Relaxed structures: MgAs2

In MgAs2, every As atom was replaced by P or Bi. Each began in the structure of MgAs2, and the atoms and the lattice relaxed within its symmetry.

MgAs2 (I4122), relaxed in SCAN (GPAW):
{"group": "I4_122", "cell": {"a": 7.921, "c": 4.6}, "sites": [["As", "8f", 0.0563, 0.25, 0.625], ["Mg", "4a", 0, 0, 0]]}

MgP2 (I4122), relaxed in r2SCAN (VASP):
{"group": "I4_122", "cell": {"a": 7.669, "c": 4.377}, "sites": [["Mg", "4a", 0, 0, 0], ["P", "8f", 0.0728, 0.25, 0.625]]}

MgP2 (I4122), relaxed in LDA (GPAW):
{"group": "I4_122", "cell": {"a": 7.544, "c": 4.336}, "sites": [["Mg", "4a", 0, 0, 0], ["P", "8f", 0.0692, 0.25, 0.625]]}

MgP2 (I4122), relaxed in SCAN (GPAW):
{"group": "I4_122", "cell": {"a": 7.665, "c": 4.384}, "sites": [["Mg", "4a", 0, 0, 0], ["P", "8f", 0.0723, 0.25, 0.625]]}

MgBi2 (I4122), relaxed in PBEsol (VASP):
{"group": "I4_122", "cell": {"a": 8.73, "c": 5.112}, "sites": [["Bi", "8f", 0.0251, 0.25, 0.625], ["Mg", "4a", 0, 0, 0]]}

MgBi2 (I4122), relaxed in LDA (GPAW):
{"group": "I4_122", "cell": {"a": 8.636, "c": 5.056}, "sites": [["Bi", "8f", 0.0247, 0.25, 0.625], ["Mg", "4a", 0, 0, 0]]}

MgP2 (I4122), held on the lattice of MgAs2, relaxed in r2SCAN (VASP):
{"group": "I4_122", "cell": {"a": 7.936, "c": 4.597}, "sites": [["Mg", "4a", 0, 0, 0], ["P", "8f", 0.0798, 0.25, 0.625]]}

MgP2 (I4122), held on the lattice of MgAs2, relaxed in PBEsol (VASP):
{"group": "I4_122", "cell": {"a": 7.861, "c": 4.601}, "sites": [["Mg", "4a", 0, 0, 0], ["P", "8f", 0.0776, 0.25, 0.625]]}

MgP2 (I4122), held on the lattice of MgAs2, relaxed in LDA (GPAW):
{"group": "I4_122", "cell": {"a": 7.768, "c": 4.561}, "sites": [["Mg", "4a", 0, 0, 0], ["P", "8f", 0.0758, 0.25, 0.625]]}
